Computed properties of AgCuHgSnS4 (I-4)

The starting structure is a calculated one from the Open Quantum Materials Database.

How was it computed?
VASP relaxed the cell in r2SCAN, with PBE PAW potentials (S, Cu, Ag, Sn_d, Hg), a 500 eV cutoff, Gaussian smearing of 0.1 eV. That geometry also served for the hybrid HSE06 (VASP). A copy was also relaxed with PBEsol (GPAW).

Computing times, on virtual CPUs of a shared Intel Xeon server
Method | k-points | One run
r2SCAN (VASP) | 9×9×9 | not given
r2SCAN (GPAW) | 9×9×9 | 9.9 min on 8 CPUs
PBEsol (GPAW) | 9×9×9 | 2.9 min on 8 CPUs
CAM-B3LYP (VASP) | 3×3×3 | not given
HSE06 (VASP) | 5×5×5 | not given
One run is the wall time to compute the 8-atom cell from scratch, at fixed geometry with those k-points, plus any analysis of its bands, orbitals and charges, which differs between methods. Semilocal runs correct the energies, forces and stresses of CAM-B3LYP (VASP) for a coarse k-mesh, and a single run's time leaves them out.

Spin-orbit coupling is left out of the properties listed below, though the crystal holds Hg. The formation energy's elemental references include the S8 molecule.

Where are the atoms?
data_AgCuHgSnS4
_symmetry_space_group_name_H-M 'I-4'
_symmetry_Int_Tables_number 82
_cell_length_a 5.738
_cell_length_b 5.738
_cell_length_c 11.14
_cell_angle_alpha 90
_cell_angle_beta 90
_cell_angle_gamma 90
loop_
_atom_site_label
_atom_site_fract_x
_atom_site_fract_y
_atom_site_fract_z
S1 0.2196 0.2432 0.3826
Cu1 0 0 0.5
Ag1 0 0 0
Sn1 0 0.5 0.25
Hg1 0.5 0 0.25

Cu has 4 S at 2.29 Å; Ag has 4 S at 2.54 Å; Sn has 4 S at 2.44 Å.

What does the calculation predict?
Band gap (eV): r2SCAN gives 0.03, HSE06 gives 0.78, PBEsol gives 0.00
Formation energy (eV/atom): r2SCAN gives −0.351, PBEsol gives −0.305
Volume per atom (Å³): r2SCAN gives 22.93, PBEsol gives 22.40

The r2SCAN gap is so narrow that the bands may be crossed or inverted. CAM-B3LYP typically makes a semiconductor's gap 2.5 eV too wide. The hybrid CAM-B3LYP in the program VASP disagrees on the band gap, giving 3.27 eV.

What is known of its stability?
At 0 K, the machine-learned potential PET-OMAD-S finds no imaginary vibration in a supercell of 64 atoms.